Computed properties of LaIrCo2 (C2/m)

This crystal was modelled from LaRuCo2 (R-3m) by replacing Ru by Fe, then replacing Fe by Ir.

Method
We optimised the atoms and lattice with plane-wave r2SCAN, keeping the symmetry. For comparison we relaxed it with the hybrid HSE06 and PBEsol.

Computing times, on virtual CPUs of a shared AMD EPYC server
Method | k-points | One run
r2SCAN | 11×11×11 | 2 min on 2 CPUs
PBEsol | 11×11×11 | 2.3 min on 1 CPU
r2SCAN (second run) | 11×11×11 | 83 s on 1 CPU
HSE06 | 9×9×9 | 53 s on 12 CPUs
PBEsol+DMFT (w2dynamics) | 10×10×10 | not given
One run is the wall time to compute the 4-atom cell from scratch, at fixed geometry with those k-points, plus any analysis of its bands, orbitals and charges, which differs between methods. DMFT's k-points and times are for primitive cells, which can have fewer atoms, and one run covers its bands and all the iterations of its loop.

To within 0.02 Å, the relaxed crystal has the higher symmetry R-3m. In a test of crystals so near a higher symmetry, about one in twenty had stopped over 1 meV per atom short of its minimum. r2SCAN tends to overstate a metal's moments. HSE06 tends to make a metal's bands too wide and its moments too large, so a GGA is often nearer to measurement. The density of states is a broadened average over interpolated bands, and can be 20% or more from the value at the Fermi level itself. Bulk LaIrCo2 was computed with parallel spins. At its relaxed geometry under PBEsol, the lower of two antiparallel starts ends within 15 meV per magnetic atom, so the true order is left open. That test may not hold for r2SCAN, which finds much larger moments.

Structure
The crystal is monoclinic, C2/m (No. 12), with a = 7.302 Å, b = 4.216 Å, c = 5.539 Å, β = 116.1°. Its sites are Co 4i (0.187, 0, 0.560); Ir 2d (0, 1/2, 1/2); La 2a (0, 0, 0).

Properties
Formation energy (eV/atom): r2SCAN gives −0.232, HSE06 gives −0.361, PBEsol gives −0.185
Spin moment per atom (μB): r2SCAN gives 0.81, HSE06 gives 1.01, PBEsol gives 0.45
Volume per atom (Å³): r2SCAN gives 19.14, HSE06 gives 19.82, PBEsol gives 18.09
Bulk modulus (GPa): PBEsol gives 129
Density of states at E_F (states/eV per atom): r2SCAN gives 0.77, HSE06 gives 0.35, PBEsol gives 1.01

It has no band gap in r2SCAN. It has none in HSE06 either. Dynamical mean-field theory (PBEsol+DMFT in w2dynamics; U = 7.3 eV and J = 0.88 eV on Co d; no 4f states) describes the paramagnet at 600 K. Such results depend on U and J. The paramagnet is a metal whose quasiparticles are damped, so its mass enhancement is rough. It has a mass enhancement of 2.1 and unscreened d moments of up to 0.8 μB.

Stability
At 0 K, r2SCAN finds no imaginary vibration at the zone centre, though HSE06 finds a vibration that is very soft or unstable.